AgGaI4 (I-4)

The starting structure is a calculated one, made by putting other elements into a structure from the Materials Project or the Crystallography Open Database and relaxing it with the learned potential PET-OMat.

We optimised the atoms and lattice with plane-wave r2SCAN in VASP, keeping the symmetry. We then ran G0W0@r2SCAN (VASP) on the result.

Computing times, on virtual CPUs of a shared Intel Xeon server
Method | k-points | One run
r2SCAN (VASP) | 6×6×6 | not given
r2SCAN (GPAW) | 6×6×6 | 9.5 min on 8 CPUs
HSE06 (VASP) | 3×3×3 | not given
M06-SX (VASP) | 3×3×3 | not given
G0W0@r2SCAN (VASP) | 3×3×3 | not given
evGW0@r2SCAN (VASP) | 2×2×2 | not given
One run is the wall time to compute the 6-atom cell from scratch, at fixed geometry with those k-points, plus any analysis of its bands, orbitals and charges, which differs between methods.

The G0W0@r2SCAN gap is rough, as its basis and k-mesh aren't fully converged. Spin-orbit coupling is left out of the properties listed below, though the crystal holds I. The formation energy's elemental references include the I2 molecule. For the thermal conductivity, force constants were fitted to randomly displaced supercells, with k-meshes of their own, for the phonons' Boltzmann equation with three-phonon, four-phonon and isotope scattering. The crystal is perfect, ordered and at its 0 K volume, and conduction and scattering by electrons are left out. With r2SCAN or PBEsol, half of about 90 measured crystals came within a fifth and nine in ten within a factor of 2, not counting the softest and most anharmonic, for which no value is given. Heat that tunnels between modes is added, by Wigner's formula. Where no program gave Born charges under r2SCAN, PBEsol's were used, which in eleven tests changed a value by up to 4%. Where vibrations are sensitive to thermal motion, as here, PBEsol has typically come out a sixth too low.

Tetragonal, I-4 (No. 82), with a = 6.497 Å, c = 11.675 Å
Ga 2d (1/2, 0, 1/4)
Ag 2a (0, 0, 0)
I 8g (0.282, 0.246, 0.1266)

Band gap (eV): r2SCAN gives 2.80, G0W0@r2SCAN gives 4.26
Formation energy (eV/atom): r2SCAN gives −0.678
Volume per atom (Å³): r2SCAN gives 41.06
Mean lattice thermal conductivity at 300 K (W/(m K)): r2SCAN gives 0.238

In r2SCAN the gap is direct; the valence edge is mainly I p and Ag d; the conduction edge is mainly I p and Ga s. The self-consistent evGW0@r2SCAN in the program VASP gives a band gap of 4.52 eV. The machine-learned potential MACE-MPA-0 disagrees on the volume per atom, giving 45.08 Å³. SOGGA in the program VASP disagrees on the volume per atom, giving 37.63 Å³.

At 0 K, r2SCAN finds no imaginary vibration at the zone centre.